Relaxed structures: Sr2TeBr2

Sheets with different numbers of (0001) layers were taken from layered Sr2TeBr2, stacked as in the bulk. Indices refer to the conventional cell of the ordered crystal (R-3m). Each sheet stands free in vacuum, and its atoms and in-plane lattice relaxed.

Sr2TeBr2 (R-3m), relaxed in rVV10 (our DFT code):
{"group": "R-3m", "cell": {"a": 4.662, "c": 29.441}, "sites": [["Br", "6c", 0, 0, 0.2148], ["Sr", "6c", 0, 0, 0.4006], ["Te", "3a", 0, 0, 0]]}

Sr2TeBr2 (R-3m), relaxed in optB88-vdW (CP2K):
{"group": "R-3m", "cell": {"a": 4.653, "c": 29.712}, "sites": [["Br", "6c", 0, 0, 0.2157], ["Sr", "6c", 0, 0, 0.3999], ["Te", "3a", 0, 0, 0]]}

A sheet of Sr2TeBr2 (R-3m), 1 layer, relaxed in HSE06+D3 (VASP):
5
Lattice="4.642 0 0 -2.321 4.0201 0 0 0 19.9797" pbc="T T F"
Br 2.321 1.34 6.515
Sr 0 2.68 8.017
Te 0 0 9.99
Sr 2.321 1.34 11.963
Br 0 2.68 13.465

A sheet of Sr2TeBr2 (R-3m), 1 layer, relaxed in rVV10 (our DFT code):
5
Lattice="4.6474 0 0 -2.3237 4.0248 0 0 0 19.9797" pbc="T T F"
Br 2.324 1.342 6.473
Sr 0 2.683 7.998
Te 0 0 9.99
Sr 2.324 1.342 11.981
Br 0 2.683 13.507

A sheet of Sr2TeBr2 (R-3m), 1 layer, relaxed in r2SCAN+D3(BJ) (our DFT code):
5
Lattice="4.6315 0 0 -2.3158 4.011 0 0 0 19.9797" pbc="T T F"
Br 2.316 1.337 6.51
Sr 0 2.674 8.016
Te 0 0 9.99
Sr 2.316 1.337 11.964
Br 0 2.674 13.47

A sheet of Sr2TeBr2 (R-3m), 1 layer, relaxed in optB88-vdW (CP2K):
5
Lattice="4.6396 0 0 -2.3198 4.018 0 0 0 19.9797" pbc="T T F"
Br 2.32 1.339 6.477
Sr 0 2.679 8.007
Te 0 0 9.99
Sr 2.32 1.339 11.973
Br 0 2.679 13.503

A sheet of Sr2TeBr2 (R-3m), 2 layers, relaxed in rVV10 (our DFT code):
10
Lattice="4.6556 0 0 -2.3278 4.0318 0 0 0 29.7928" pbc="T T F"
Br 2.328 1.344 6.476
Sr 0 2.688 7.996
Te 0 0 9.984
Sr 2.328 1.344 11.968
Br 0 2.688 13.48
Br 0 0 16.313
Sr 2.328 1.344 17.825
Te 0 2.688 19.809
Sr 0 0 21.797
Br 2.328 1.344 23.317

A sheet of Sr2TeBr2 (R-3m), 2 layers, relaxed in optB88-vdW (CP2K):
10
Lattice="4.6474 0 0 -2.3237 4.0247 0 0 0 29.7928" pbc="T T F"
Br 2.324 1.342 6.438
Sr 0 2.683 7.962
Te 0 0 9.943
Sr 2.324 1.342 11.921
Br 0 2.683 13.441
Br 0 0 16.352
Sr 2.324 1.342 17.872
Te 0 2.683 19.85
Sr 0 0 21.83
Br 2.324 1.342 23.354

A sheet of Sr2TeBr2 (R-3m), 3 layers, relaxed in rVV10 (our DFT code):
15
Lattice="4.6585 0 0 -2.3292 4.0344 0 0 0 39.6059" pbc="T T F"
Br 2.329 1.345 6.485
Sr 0 2.69 8.003
Te 0 0 9.99
Sr 2.329 1.345 11.973
Br 0 2.69 13.483
Br 0 0 16.312
Sr 2.329 1.345 17.821
Te 0 2.69 19.803
Sr 0 0 21.785
Br 2.329 1.345 23.294
Br 0 2.69 26.123
Sr 0 0 27.633
Te 2.329 1.345 29.616
Sr 0 2.69 31.603
Br 0 0 33.121

A sheet of Sr2TeBr2 (R-3m), 3 layers, relaxed in optB88-vdW (CP2K):
15
Lattice="4.651 0 0 -2.3255 4.0278 0 0 0 39.6059" pbc="T T F"
Br 2.325 1.343 6.419
Sr 0 2.685 7.941
Te 0 0 9.921
Sr 2.325 1.343 11.897
Br 0 2.685 13.414
Br 0 0 16.312
Sr 2.325 1.343 17.829
Te 0 2.685 19.803
Sr 0 0 21.777
Br 2.325 1.343 23.294
Br 0 2.685 26.192
Sr 0 0 27.709
Te 2.325 1.343 29.685
Sr 0 2.685 31.665
Br 0 0 33.187
